Ru2GeGa (P4/mmm)

Ru2GeGa was derived from Ru2GeSn (P4/mmm) by replacing Sn by Ga.

The geometry is from r2SCAN (500 eV cutoff) under symmetry constraints. Values from PBEsol follow a separate relaxation.

Computing times, on virtual CPUs of a shared AMD EPYC server
Method | k-points | One run
r2SCAN | 12×12×6 | 36 s on 1 CPU
PBEsol | 12×12×6 | 17 s on 1 CPU
r2SCAN+rVV10 | 12×12×6 | 36 s on 2 CPUs
HSE06 | 10×10×5 | 32 s on 2 CPUs
PBEsol+DMFT (w2dynamics) | 18×18×10 | not given
One run is the wall time to compute the 4-atom cell from scratch, at fixed geometry with those k-points, plus any analysis of its bands, orbitals and charges, which differs between methods. DMFT's k-points and times are for primitive cells, which can have fewer atoms, and one run covers its bands and all the iterations of its loop.

The plasma energy is the unscreened one, from the bands' slopes on the Fermi surface, which was sampled on a fine grid of its own, and not on the k-mesh. It is not the plasmon's energy, which is shifted by transitions between bands. Among metals that have been measured, Drude fits to optical data mostly come within 10% of such values for simple and noble metals. They are up to about 40% lower for transition metals and their compounds, and lower still for strongly correlated ones. The mean over directions is a root mean square. The resistivity is only the part that phonons cause in a perfect, ordered crystal, by the Boltzmann equation with harmonic phonons and no thermal expansion. In tests, half of 74 compounds measured 1.1 to 2 times r2SCAN's value, or 1.2 to 2.1 times PBEsol's, in part from their defects. A quarter measured more, carbides often several times as much, and a few about a third less than was computed. The mean over directions is the inverse of the mean conductivity, and is near a polycrystal's value.

The crystal is tetragonal (P4/mmm). Its primitive cell in POSCAR format:
Ru2GeGa
1.0
2.9982 0 0
0 2.9982 0
0 0 6.0111
Ge Ru Ga
1 2 1
Direct
0.5 0.5 0.5
0 0 0.2561
0 0 0.7439
0.5 0.5 0

At 0 K, r2SCAN finds an imaginary vibration in a supercell of 128 atoms, which may only come from too few k-points, though PBEsol finds no imaginary vibration in a supercell of 128 atoms.

Property | r2SCAN | PBEsol
Formation energy (eV/atom) | −0.305 | −0.334
Volume per atom (Å³) | 13.51 | 13.41
Resistivity from phonons at 300 K (mean over directions), in μΩ cm | n/a | 12.4
Drude plasma energy (mean over directions), in eV | 7.07 | 7.02

It has no band gap in r2SCAN, and the states at the Fermi level are mainly Ru d. It has none in HSE06 either. The hybrid HSE06 in a DFT program disagrees on the formation energy, giving −0.477 eV/atom. Dynamical mean-field theory (PBEsol+DMFT in w2dynamics; U = 4.7 eV and J = 0.62 eV on Ru d) describes the paramagnet at 600 K. Such results depend on U and J. The paramagnet is a Fermi liquid. It has a mass enhancement of 1.2 and no large unscreened d moment.